Relaxed structures: MoMn2Ga

The amount of W in MoMn2Ga was varied, by putting it in place of one Mo atom in cells of 32 and 16 atoms. In each cell the atoms and the lattice relaxed.

MoMn2Ga (P4/mmm), spin-polarized, relaxed in PBEsol (VASP):
{"group": "P4/mmm", "cell": {"a": 2.973, "c": 5.64}, "sites": [["Ga", "1d", 0.5, 0.5, 0.5], ["Mn", "2g", 0, 0, 0.2485], ["Mo", "1c", 0.5, 0.5, 0]]}

W substituting for Mo in MoMn2Ga (P4/mmm), 12.5% W, spin-polarized, relaxed in PBEsol (VASP):
{"group": "I4/mmm", "cell": {"a": 8.414, "c": 11.282}, "sites": [["Ga", "4d", 0, 0.5, 0.25], ["Ga", "4e", 0, 0, 0.2502], ["Ga", "8f", 0.25, 0.25, 0.25], ["Mn", "16n", 0, 0.2499, 0.3763], ["Mn", "16n", 0, 0.2503, 0.1249], ["Mo", "2b", 0, 0, 0.5], ["Mo", "4c", 0, 0.5, 0], ["Mo", "8h", 0.2488, 0.2488, 0], ["W", "2a", 0, 0, 0]]}

W substituting for Mo in MoMn2Ga (P4/mmm), 25% W, spin-polarized, relaxed in PBEsol (VASP):
{"group": "I4/mmm", "cell": {"a": 5.946, "c": 11.292}, "sites": [["Ga", "4d", 0, 0.5, 0.25], ["Ga", "4e", 0, 0, 0.2498], ["Mn", "16m", 0.2498, 0.2498, 0.1246], ["Mo", "2a", 0, 0, 0], ["Mo", "4c", 0, 0.5, 0], ["W", "2b", 0, 0, 0.5]]}
